Cu2NCl (P-6m2)

This crystal was modelled from Cu2NI (P-6m2; itself made from CuS by substitution) by replacing I by Cl.

PBEsol: plane-wave DFT (VASP), gave the structure
r2SCAN+D3(BJ): meta-GGA DFT (VASP), at the PBEsol geometry

Computing times, on virtual CPUs of a shared Intel Xeon server
Method | k-points | One run
PBEsol (VASP) | 10×10×2 | 6.5 min on 6 CPUs
r2SCAN+D3(BJ) (VASP) | 10×10×2 | 67 min on 6 CPUs
One run is the wall time to compute the 12-atom cell from scratch, at fixed geometry with those k-points, plus any analysis of its bands, orbitals and charges, which differs between methods.

The cell's proportions changed by 23% as it relaxed. A machine-learned potential finds that this structure, once disturbed, distorts and gains at least 176 meV per atom. The density of states is a broadened average over interpolated bands, and can be 20% or more from the value at the Fermi level itself. The spins were started parallel, and another order may lie lower.

{"space_group": "P-6m2 (No. 187)", "abc_angstrom": [3.405, 3.405, 18.451], "angles": [90, 90, 120], "sites": [["N", "2g", 0, 0, 0.1689], ["N", "1f", 0.6667, 0.3333, 0.5], ["Cu", "2h", 0.3333, 0.6667, 0.1718], ["Cu", "2i", 0.6667, 0.3333, 0.398], ["Cu", "1e", 0.6667, 0.3333, 0], ["Cu", "1d", 0.3333, 0.6667, 0.5], ["Cl", "2g", 0, 0, 0.3299], ["Cl", "1c", 0.3333, 0.6667, 0]]}

Property | Method and value
Formation energy (eV/atom) | PBEsol gives 0.475
Spin moment per atom (μB) | PBEsol gives 0.14, r2SCAN+D3(BJ) gives 0.23
Volume per atom (Å³) | PBEsol gives 15.44
Density of states within 0.4 eV of E_F (states/eV per atom) | PBEsol gives 0.77, r2SCAN+D3(BJ) gives 0.63

It has no band gap in PBEsol, and the states at the Fermi level are mainly Cu d and N p. The machine-learned potential SevenNet-0 has no result, as it relaxes the crystal to another structure.

In PBEsol it is unstable against its elements.